Relaxed structures: TiCuAl4

In TiCuAl4, one Ti atom in 4 was replaced by Zr, Hf or W. All runs used one cell of 24 atoms, in which the atoms and the lattice relaxed.

Zr substituting for Ti in TiCuAl4 (I4/mmm), 1 in 4, relaxed in r2SCAN (VASP):
{"group": "I4/mmm", "cell": {"a": 9.083, "c": 11.058}, "sites": [["Al", "16n", 0, 0.2513, 0.3758], ["Al", "16n", 0, 0.2544, 0.1286], ["Cu", "4c", 0, 0.5, 0], ["Cu", "4e", 0, 0, 0.2554], ["Ti", "2b", 0, 0, 0.5], ["Ti", "4d", 0, 0.5, 0.25], ["Zr", "2a", 0, 0, 0]]}

Zr substituting for Ti in TiCuAl4 (I4/mmm), 1 in 4, relaxed in PBEsol (GPAW):
{"group": "I4/mmm", "cell": {"a": 9.028, "c": 11.069}, "sites": [["Al", "16n", 0, 0.251, 0.3759], ["Al", "16n", 0, 0.254, 0.1286], ["Cu", "4c", 0, 0.5, 0], ["Cu", "4e", 0, 0, 0.255], ["Ti", "2b", 0, 0, 0.5], ["Ti", "4d", 0, 0.5, 0.25], ["Zr", "2a", 0, 0, 0]]}

Hf substituting for Ti in TiCuAl4 (I4/mmm), 1 in 4, relaxed in r2SCAN (VASP):
{"group": "I4/mmm", "cell": {"a": 9.083, "c": 11.012}, "sites": [["Al", "16n", 0, 0.2509, 0.3753], ["Al", "16n", 0, 0.2548, 0.1274], ["Cu", "4c", 0, 0.5, 0], ["Cu", "4e", 0, 0, 0.2526], ["Hf", "2a", 0, 0, 0], ["Ti", "2b", 0, 0, 0.5], ["Ti", "4d", 0, 0.5, 0.25]]}

Hf substituting for Ti in TiCuAl4 (I4/mmm), 1 in 4, relaxed in PBEsol (GPAW):
{"group": "I4/mmm", "cell": {"a": 9.036, "c": 11.03}, "sites": [["Al", "16n", 0, 0.2506, 0.3754], ["Al", "16n", 0, 0.2547, 0.1276], ["Cu", "4c", 0, 0.5, 0], ["Cu", "4e", 0, 0, 0.2529], ["Hf", "2a", 0, 0, 0], ["Ti", "2b", 0, 0, 0.5], ["Ti", "4d", 0, 0.5, 0.25]]}

W substituting for Ti in TiCuAl4 (I4/mmm), 1 in 4, relaxed in r2SCAN (VASP):
{"group": "I4/mmm", "cell": {"a": 8.909, "c": 10.994}, "sites": [["Al", "16n", 0, 0.2471, 0.1252], ["Al", "16n", 0, 0.2514, 0.3761], ["Cu", "4c", 0, 0.5, 0], ["Cu", "4e", 0, 0, 0.2552], ["Ti", "2b", 0, 0, 0.5], ["Ti", "4d", 0, 0.5, 0.25], ["W", "2a", 0, 0, 0]]}

W substituting for Ti in TiCuAl4 (I4/mmm), 1 in 4, relaxed in PBEsol (GPAW):
{"group": "I4/mmm", "cell": {"a": 8.871, "c": 11.009}, "sites": [["Al", "16n", 0, 0.2477, 0.1253], ["Al", "16n", 0, 0.2514, 0.376], ["Cu", "4c", 0, 0.5, 0], ["Cu", "4e", 0, 0, 0.2547], ["Ti", "2b", 0, 0, 0.5], ["Ti", "4d", 0, 0.5, 0.25], ["W", "2a", 0, 0, 0]]}
